Relaxed structures: Nb8N5

In Nb8N5, one Nb atom in 16 (4-fold site) was replaced by Sb or W. All runs used one cell of 26 atoms, in which the atoms and the lattice relaxed.

Nb8N5 (Cmmm), relaxed in PBE (VASP):
{"group": "Cmmm", "cell": {"a": 6.129, "b": 8.781, "c": 6.161}, "sites": [["N", "2b", 0, 0.5, 0], ["N", "8m", 0.25, 0.25, 0.2517], ["Nb", "4i", 0, 0.2505, 0], ["Nb", "4j", 0, 0.2519, 0.5], ["Nb", "8o", 0.2459, 0, 0.2492]]}

Sb substituting for Nb (4-fold site) in Nb8N5 (Cmmm), 1 in 16, relaxed in PBE (VASP):
{"group": "Imm2", "cell": {"a": 6.274, "b": 12.524, "c": 8.648}, "sites": [["N", "4d", 0, 0.2465, 0.5045], ["N", "8e", 0.225, 0.137, 0.2529], ["N", "8e", 0.2412, 0.1203, 0.7496], ["Nb", "2a", 0, 0, 0.248], ["Nb", "2a", 0, 0, 0.7528], ["Nb", "2b", 0, 0.5, 0.2512], ["Nb", "4d", 0, 0.2477, 0.7563], ["Nb", "4d", 0, 0.2663, 0.253], ["Nb", "8e", 0.2468, 0.1299, 0.0055], ["Nb", "8e", 0.2486, 0.1243, 0.4936], ["Sb", "2b", 0, 0.5, 0.7136]]}

W substituting for Nb (4-fold site) in Nb8N5 (Cmmm), 1 in 16, relaxed in PBE (VASP):
{"group": "Imm2", "cell": {"a": 6.129, "b": 12.265, "c": 8.764}, "sites": [["N", "4d", 0, 0.2484, 0.4994], ["N", "8e", 0.2478, 0.3773, 0.7503], ["N", "8e", 0.25, 0.1246, 0.7497], ["Nb", "2a", 0, 0, 0.2506], ["Nb", "2a", 0, 0, 0.7514], ["Nb", "2b", 0, 0.5, 0.2534], ["Nb", "4d", 0, 0.2502, 0.2499], ["Nb", "4d", 0, 0.2503, 0.7488], ["Nb", "8e", 0.2427, 0.3767, 0.9988], ["Nb", "8e", 0.2492, 0.1241, 0.0015], ["W", "2b", 0, 0.5, 0.7469]]}
